Relaxed structures: CaC2

In CaC2, every C atom was replaced by Si or Ge. Each began in the structure of CaC2, and the atoms and the lattice relaxed within its symmetry.

CaC2 (I4/mmm), relaxed in PBEsol (GPAW):
{"group": "I4/mmm", "cell": {"a": 3.816, "c": 6.342}, "sites": [["C", "4e", 0, 0, 0.4006], ["Ca", "2a", 0, 0, 0]]}

CaC2 (I4/mmm), relaxed in rev-vdW-DF2 (VASP):
{"group": "I4/mmm", "cell": {"a": 3.834, "c": 6.367}, "sites": [["C", "4e", 0, 0, 0.4011], ["Ca", "2a", 0, 0, 0]]}

CaC2 (I4/mmm), relaxed in optB88-vdW (CP2K):
{"group": "I4/mmm", "cell": {"a": 3.866, "c": 6.371}, "sites": [["C", "4e", 0, 0, 0.4012], ["Ca", "2a", 0, 0, 0]]}

CaSi2 (I4/mmm), unstable to distortion according to a learned potential, relaxed in r2SCAN (VASP):
{"group": "I4/mmm", "cell": {"a": 4.224, "c": 8.074}, "sites": [["Ca", "2a", 0, 0, 0], ["Si", "4e", 0, 0, 0.3646]]}

CaSi2 (I4/mmm), unstable to distortion according to a learned potential, relaxed in rev-vdW-DF2 (VASP):
{"group": "I4/mmm", "cell": {"a": 4.145, "c": 8.035}, "sites": [["Ca", "2a", 0, 0, 0], ["Si", "4e", 0, 0, 0.3613]]}

CaSi2 (I4/mmm), unstable to distortion according to a learned potential, relaxed in SCAN (VASP):
{"group": "I4/mmm", "cell": {"a": 4.214, "c": 8.057}, "sites": [["Ca", "2a", 0, 0, 0], ["Si", "4e", 0, 0, 0.3646]]}

CaSi2 (I4/mmm), unstable to distortion according to a learned potential, relaxed in optB88-vdW (CP2K):
{"group": "I4/mmm", "cell": {"a": 4.228, "c": 8.082}, "sites": [["Ca", "2a", 0, 0, 0], ["Si", "4e", 0, 0, 0.3638]]}

CaGe2 (I4/mmm), unstable to distortion according to a learned potential, relaxed in r2SCAN (VASP):
{"group": "I4/mmm", "cell": {"a": 4.291, "c": 8.18}, "sites": [["Ca", "2a", 0, 0, 0], ["Ge", "4e", 0, 0, 0.3582]]}

CaGe2 (I4/mmm), unstable to distortion according to a learned potential, relaxed in rev-vdW-DF2 (VASP):
{"group": "I4/mmm", "cell": {"a": 4.206, "c": 8.227}, "sites": [["Ca", "2a", 0, 0, 0], ["Ge", "4e", 0, 0, 0.353]]}

CaGe2 (I4/mmm), unstable to distortion according to a learned potential, relaxed in SCAN (VASP):
{"group": "I4/mmm", "cell": {"a": 4.228, "c": 8.155}, "sites": [["Ca", "2a", 0, 0, 0], ["Ge", "4e", 0, 0, 0.3555]]}

CaGe2 (I4/mmm), unstable to distortion according to a learned potential, relaxed in optB88-vdW (CP2K):
{"group": "I4/mmm", "cell": {"a": 4.303, "c": 8.275}, "sites": [["Ca", "2a", 0, 0, 0], ["Ge", "4e", 0, 0, 0.3558]]}
